TiNb2N3 (C2/m)

The starting structure is that of NbN (Fm-3m), with 1/3 of the Nb replaced by Ti in one ordered arrangement.

PBEsol: plane-wave DFT, gave the structure
SevenNet-l3i5: machine-learned potential, relaxed for itself

Computing times, on virtual CPUs of a shared Intel Xeon (Granite Rapids) server
Method | k-points | One run
PBEsol | 11×11×11 | 4.1 min on 2 CPUs
r2SCAN | 11×11×11 | 3.4 min on 2 CPUs
SevenNet-l3i5 | n/a | under 1 s on 1 CPU
One run is the wall time to compute the 12-atom cell from scratch, at fixed geometry with those k-points, plus any analysis of its bands, orbitals and charges, which differs between methods.

A machine-learned potential finds that this structure, once disturbed, distorts and gains at least 16 meV per atom. The density of states is a broadened average over interpolated bands, and can be 20% or more from the value at the Fermi level itself. The k-mesh alone can make changes of about 3% in the density of states, so its trend here is hardly resolved.

The crystal is monoclinic (C2/m). Its primitive cell in extended XYZ format, in Å:
12
Lattice="-3.0401 0 0 1.52 5.0934 0.0003 1.52 1.4234 -7.8321" pbc="T T T"
N 0 1.863 -3.2
N 1.52 2.429 -5.915
N 1.52 5.057 -7.182
N -1.52 1.46 -0.65
N -1.52 4.087 -1.917
N 0 4.653 -4.632
Ti 0 2.792 -1.281
Ti 0 3.724 -6.551
Nb 0 0.997 -5.245
Nb 0 0 0
Nb 0 5.52 -2.587
Nb 1.52 3.258 -3.916

At 0 K, PBEsol finds no imaginary vibration at the zone centre, though SevenNet-l3i5 finds it unstable, with imaginary vibration at the zone centre (down to 72i cm⁻¹).

Property | PBEsol | SevenNet-l3i5
Formation energy (eV/atom) | −1.432 | −1.203
Volume per atom (Å³) | 10.11 | 10.56
Bulk modulus (GPa) | 323 | 266
Density of states within 0.4 eV of E_F (states/eV per atom) | 0.44 | n/a
Shear modulus (GPa) | 162 | 91
Highest phonon at Γ (cm⁻¹) | 617 | 553

It has no band gap in PBEsol, and the states at the Fermi level are mainly Nb d and Ti d.